Relaxed structures: Sr3BiO6

The amount of Ba in Sr3BiO6 was varied, by putting it in place of one Sr atom (site 2 of 2) in cells of 40 and 20 atoms. In each cell the atoms and the lattice relaxed.

Sr3BiO6 (R-3), relaxed in optPBE-vdW (VASP):
{"group": "R-3", "cell": {"a": 6.281, "c": 14.981}, "sites": [["Bi", "3b", 0, 0, 0.5], ["O", "18f", 0.0399, 0.2913, 0.5847], ["Sr", "3a", 0, 0, 0], ["Sr", "6c", 0, 0, 0.2702]]}

Sr3BiO6 (R-3), relaxed in HSE06 (our DFT code):
{"group": "R-3", "cell": {"a": 6.19, "c": 14.79}, "sites": [["Bi", "3b", 0, 0, 0.5], ["O", "18f", 0.0396, 0.2873, 0.5842], ["Sr", "3a", 0, 0, 0], ["Sr", "6c", 0, 0, 0.2717]]}

Ba substituting for Sr (site 2 of 2) in Sr3BiO6 (R-3), 8.33% Ba, relaxed in r2SCAN (our DFT code):
{"group": "R3", "cell": {"a": 12.441, "c": 14.798}, "sites": [["Ba", "3a", 0, 0, 0.2528], ["Bi", "3a", 0, 0, 0.4987], ["Bi", "9b", 0.0033, 0.5021, 0.4997], ["O", "9b", 0.0199, 0.1473, 0.4181], ["O", "9b", 0.0215, 0.6438, 0.4134], ["O", "9b", 0.0233, 0.21, 0.7469], ["O", "9b", 0.0384, 0.8544, 0.9155], ["O", "9b", 0.044, 0.3503, 0.9206], ["O", "9b", 0.1346, 0.6873, 0.9185], ["O", "9b", 0.1447, 0.1225, 0.5841], ["O", "9b", 0.183, 0.0408, 0.0895], ["Sr", "3a", 0, 0, 0.7302], ["Sr", "3a", 0, 0, 0.9984], ["Sr", "9b", 0.0015, 0.5024, 0.7296], ["Sr", "9b", 0.0026, 0.5028, 0.27], ["Sr", "9b", 0.1649, 0.334, 0.3341]]}

Ba substituting for Sr (site 2 of 2) in Sr3BiO6 (R-3), 8.33% Ba, relaxed in PBEsol (our DFT code):
{"group": "R3", "cell": {"a": 12.379, "c": 14.782}, "sites": [["Ba", "3a", 0, 0, 0.2548], ["Bi", "3a", 0, 0, 0.4978], ["Bi", "9b", 0.0034, 0.5018, 0.4999], ["O", "9b", 0.0184, 0.1469, 0.4159], ["O", "9b", 0.0211, 0.6444, 0.413], ["O", "9b", 0.023, 0.2083, 0.7462], ["O", "9b", 0.0383, 0.8531, 0.9179], ["O", "9b", 0.0422, 0.3493, 0.9213], ["O", "9b", 0.136, 0.687, 0.9194], ["O", "9b", 0.1449, 0.1239, 0.5843], ["O", "9b", 0.1828, 0.0397, 0.0887], ["Sr", "3a", 0, 0, 0.7264], ["Sr", "3a", 0, 0, 0.9989], ["Sr", "9b", 0.0018, 0.5028, 0.728], ["Sr", "9b", 0.0023, 0.5029, 0.2723], ["Sr", "9b", 0.165, 0.3342, 0.334]]}

Ba substituting for Sr (site 2 of 2) in Sr3BiO6 (R-3), 8.33% Ba, relaxed in optPBE-vdW (VASP):
{"group": "R3", "cell": {"a": 12.586, "c": 15.0}, "sites": [["Ba", "3a", 0, 0, 0.2519], ["Bi", "3a", 0, 0, 0.4986], ["Bi", "9b", 0.0031, 0.5019, 0.4997], ["O", "9b", 0.0201, 0.1488, 0.4182], ["O", "9b", 0.0203, 0.6442, 0.413], ["O", "9b", 0.0228, 0.209, 0.7463], ["O", "9b", 0.0366, 0.8536, 0.9152], ["O", "9b", 0.0424, 0.3494, 0.9211], ["O", "9b", 0.1357, 0.687, 0.9193], ["O", "9b", 0.1458, 0.1234, 0.5844], ["O", "9b", 0.1811, 0.0384, 0.09], ["Sr", "3a", 0, 0, 0.7303], ["Sr", "3a", 0, 0, 0.9981], ["Sr", "9b", 0.0011, 0.502, 0.7294], ["Sr", "9b", 0.0033, 0.5033, 0.2697], ["Sr", "9b", 0.165, 0.334, 0.334]]}

Ba substituting for Sr (site 2 of 2) in Sr3BiO6 (R-3), 8.33% Ba, relaxed in HSE06 (our DFT code):
{"group": "R3", "cell": {"a": 12.403, "c": 14.814}, "sites": [["Ba", "3a", 0, 0, 0.2547], ["Bi", "3a", 0, 0, 0.4977], ["Bi", "9b", 0.0038, 0.5015, 0.4998], ["O", "9b", 0.0192, 0.1455, 0.4166], ["O", "9b", 0.0212, 0.6424, 0.4141], ["O", "9b", 0.0235, 0.2094, 0.7479], ["O", "9b", 0.0394, 0.8525, 0.9169], ["O", "9b", 0.0439, 0.3496, 0.9202], ["O", "9b", 0.1355, 0.6882, 0.9179], ["O", "9b", 0.1441, 0.1223, 0.5828], ["O", "9b", 0.1839, 0.0409, 0.0903], ["Sr", "3a", 0, 0, 0.7265], ["Sr", "3a", 0, 0, 0.9985], ["Sr", "9b", 0.0011, 0.5025, 0.7287], ["Sr", "9b", 0.0034, 0.5033, 0.2716], ["Sr", "9b", 0.165, 0.3344, 0.3343]]}

Ba substituting for Sr (site 2 of 2) in Sr3BiO6 (R-3), 16.7% Ba, relaxed in r2SCAN (our DFT code):
20
Lattice="-6.2344 0 0 -3.1172 -5.3991 0 -3.1172 -1.7997 9.8748" pbc="T T T"
Sr -6.234 -3.599 0.967
O -2.52 -3.411 1.236
O -4.811 -1.511 1.236
O -2.02 -0.477 1.236
Bi -3.117 -1.8 2.435
O -6.72 -5.6 3.709
O -4.259 -3.02 3.709
O -7.724 -2.179 3.709
Ba -9.352 -5.399 3.752
Sr -6.234 -3.599 5.018
Sr -3.117 -1.8 5.822
O -4.82 -5.2 6.216
O -8.328 -4.024 6.216
O -5.555 -1.574 6.216
Bi -9.352 -5.399 7.415
O -10.34 -6.748 8.686
O -7.689 -5.581 8.686
O -10.025 -3.869 8.686
Sr -6.234 -3.599 8.938
Sr -3.117 -1.8 9.797

Ba substituting for Sr (site 2 of 2) in Sr3BiO6 (R-3), 16.7% Ba, relaxed in PBEsol (our DFT code):
20
Lattice="-6.2028 0 0 -3.1014 -5.3718 0 -3.1014 -1.7906 9.8566" pbc="T T T"
Sr -6.203 -3.581 0.932
O -2.488 -3.394 1.222
O -4.797 -1.52 1.222
O -2.02 -0.458 1.222
Bi -3.101 -1.791 2.433
O -6.711 -5.573 3.722
O -4.224 -3.025 3.722
O -7.674 -2.145 3.722
Ba -9.304 -5.372 3.786
Sr -6.203 -3.581 5.008
Sr -3.101 -1.791 5.794
O -4.8 -5.184 6.178
O -8.293 -3.995 6.178
O -5.516 -1.565 6.178
Bi -9.304 -5.372 7.396
O -10.287 -6.726 8.678
O -7.64 -5.546 8.678
O -9.985 -3.844 8.678
Sr -6.203 -3.581 8.956
Sr -3.101 -1.791 9.788

Ba substituting for Sr (site 2 of 2) in Sr3BiO6 (R-3), 16.7% Ba, relaxed in optPBE-vdW (VASP):
20
Lattice="-6.3068 0 0 -3.1534 -5.4619 0 -3.1534 -1.8206 10.0067" pbc="T T T"
Sr -6.307 -3.641 0.977
O -2.531 -3.46 1.25
O -4.884 -1.54 1.25
O -2.045 -0.462 1.25
Bi -3.153 -1.821 2.467
O -6.821 -5.659 3.767
Ba -9.46 -5.462 3.803
O -4.302 -3.078 3.767
O -7.797 -2.187 3.767
Sr -6.307 -3.641 5.082
Sr -3.153 -1.821 5.895
O -4.892 -5.264 6.295
O -8.419 -4.055 6.295
O -5.609 -1.605 6.295
Bi -9.46 -5.462 7.511
O -10.463 -6.839 8.807
O -7.766 -5.642 8.807
O -10.151 -3.905 8.807
Sr -6.307 -3.641 9.052
Sr -3.153 -1.821 9.929

Ba substituting for Sr (site 2 of 2) in Sr3BiO6 (R-3), 16.7% Ba, relaxed in HSE06 (our DFT code):
20
Lattice="-6.2173 0 0 -3.1087 -5.3844 0 -3.1087 -1.7948 9.8796" pbc="T T T"
Sr -6.217 -3.59 0.931
O -2.509 -3.389 1.245
O -4.789 -1.517 1.245
O -2.028 -0.478 1.245
Bi -3.109 -1.795 2.436
O -6.718 -5.603 3.713
O -4.223 -3.017 3.713
O -7.711 -2.149 3.713
Ba -9.326 -5.384 3.787
Sr -6.217 -3.59 5.02
Sr -3.109 -1.795 5.817
O -4.794 -5.189 6.214
O -8.314 -4.022 6.214
O -5.544 -1.557 6.214
Bi -9.326 -5.384 7.413
O -10.306 -6.724 8.682
O -7.676 -5.564 8.682
O -9.996 -3.866 8.682
Sr -6.217 -3.59 8.96
Sr -3.109 -1.795 9.812
